Crystal record: ScCoC2 (Amm2)

This crystal was built from ScNiC2 (Amm2) by replacing Ni by Co.

How was it computed?
r2SCAN: meta-GGA DFT (our DFT code), gave the structure
HSE06: hybrid DFT (our DFT code), relaxed for itself

Computing times, on virtual CPUs of a shared AMD EPYC server
Method | k-points | One run
r2SCAN (our DFT code) | 11×10×10 | 42 s on 1 CPU
r2SCAN (our DFT code, second run) | 11×10×10 | 28 s on 1 CPU
TM (VASP) | 11×10×10 | not given
HSE06 (our DFT code) | 9×8×8 | 50 s on 2 CPUs
PBEsol+DMFT (w2dynamics) | 18×16×16 | not given
One run is the wall time to compute the 4-atom cell from scratch, at fixed geometry with those k-points, plus any analysis of its bands, orbitals and charges, which differs between methods. DMFT's k-points and times are for primitive cells, which can have fewer atoms, and one run covers its bands and all the iterations of its loop.

The properties listed below are for a state with no moment on Co. The formation energy's elemental references include diamond-cubic C. The plasma energy is the unscreened one, from the bands' slopes on the Fermi surface, which was sampled on a fine grid of its own, and not on the k-mesh. It is not the plasmon's energy, which is shifted by transitions between bands. Among metals that have been measured, Drude fits to optical data mostly come within 10% of such values for simple and noble metals. They are up to about 40% lower for transition metals and their compounds, and lower still for strongly correlated ones. The mean over directions is a root mean square. The product ρλ of resistivity and mean free path follows from the Fermi surface alone, which was sampled on a fine grid of its own, and not on the k-mesh. It assumes one mean free path λ for all electrons, and gives neither ρ nor λ by itself. The smaller it is, the less resistivity a thin film's or wire's surfaces add. As a guide to real films it is rough: among metals that have been measured, fits to resistivity against thickness match it for some, and are larger for most, at times tenfold. The mean over directions is a harmonic one. HSE06 tends to make a metal's bands too wide and its moments too large, so a GGA is often nearer to measurement.

Where are the atoms?
The crystal is orthorhombic (Amm2). Its primitive cell in POSCAR format:
ScCoC2
1.0
3.249 0 0
0 2.2113 2.9005
0 -2.2113 2.9005
C Sc Co
2 1 1
Direct
0.5 0.1451 0.4542
0.5 0.4542 0.1451
0 0.994 0.994
0.5 0.6133 0.6133

What does the calculation predict?
Formation energy (eV/atom): r2SCAN gives −0.428, HSE06 gives −0.272
Volume per atom (Å³): r2SCAN gives 10.42, HSE06 gives 10.28
Drude plasma energy (mean over directions), in eV: r2SCAN gives 2.91
Resistivity times mean free path, ρλ (mean over directions), in 10⁻¹⁶ Ω m²: r2SCAN gives 18.4

It has no band gap in r2SCAN. It has none in HSE06 either. Dynamical mean-field theory (PBEsol+DMFT in w2dynamics; U = 7.3 eV and J = 0.88 eV on Co d) describes the paramagnet at 600 K. Such results depend on U and J. The paramagnet is a Fermi liquid. It has a mass enhancement of 1.3 and no large unscreened d moment.

What is known of its stability?
At 0 K, PBEsol in our DFT code finds no imaginary vibration in a supercell of 256 atoms.